Trigonal CdBe3STe3 from first principles

This crystal was built from CdHg3STe3 (R3m; itself made from CdHg3Te4 by substitution) by replacing Hg by Be.

The geometry is from r2SCAN (our DFT code, 500 eV cutoff) under symmetry constraints. Values from the hybrid HSE06 (our DFT code), PBEsol (VASP) and the machine-learned potential PET-MAD-S 1.6 follow a separate relaxation.

Computing times, on virtual CPUs of a shared AMD EPYC server
Method | k-points | One run
r2SCAN (our DFT code) | 4×4×4 | 33 s on 1 CPU
r2SCAN (VASP) | 4×4×4 | not given
PBEsol (VASP) | 4×4×4 | not given
r2SCAN+rVV10 (our DFT code) | 4×4×4 | 23 s on 1 CPU
MS0 (VASP) | 4×4×4 | not given
B1WC (VASP) | 3×3×3 | not given
HSE06 (our DFT code) | 3×3×3 | 61 s on 1 CPU
PET-MAD-S 1.6 | n/a | under 1 s on 1 CPU
One run is the wall time to compute the 8-atom cell from scratch, at fixed geometry with those k-points, plus any analysis of its bands, orbitals and charges, which differs between methods. Semilocal runs correct the energies, forces and stresses of B1WC (VASP) and HSE06 (our DFT code) for a coarse k-mesh, and a single run's time leaves them out.

Spin-orbit coupling is left out of the properties listed below, though the crystal holds Te. The formation energy's elemental references include the S8 molecule. The HSE06 k-mesh is coarse, which can put its gap about 0.1 eV off.

Trigonal, R3m (No. 160, hexagonal axes), with a = 8.032 Å, c = 9.984 Å
S 3a (0, 0, 0.726)
Cd 3a (0, 0, 0.978)
Te 9b (0.1776, 0.3553, 0.093)
Be 9b (0.5112, 0.0225, 0.006)

Be has 1 S at 2.23 and 3 Te at 2.46 to 2.49 Å; Cd has 1 S at 2.52 and 3 Te at 2.72 Å.

Property | Method and value
Band gap (eV) | r2SCAN gives 2.03, HSE06 gives 2.43, PBEsol gives 1.61
Formation energy (eV/atom) | r2SCAN gives −0.522, HSE06 gives −0.531, PBEsol gives −0.392, PET-MAD-S 1.6 gives −0.544
Volume per atom (Å³) | r2SCAN gives 23.24, HSE06 gives 23.02, PBEsol gives 22.65, PET-MAD-S 1.6 gives 23.22
Mean static permittivity | PBEsol gives 9.9
Bulk modulus (GPa) | PBEsol gives 60, PET-MAD-S 1.6 gives 57
Harmonic-mean electron mass (m_e) | r2SCAN gives 0.286
Harmonic-mean hole mass (m_e) | r2SCAN gives 0.36, HSE06 gives 0.35, PBEsol gives 0.35

In r2SCAN the gap is indirect; the valence edge is mainly Te p.

At 0 K, r2SCAN finds no imaginary vibration at the zone centre.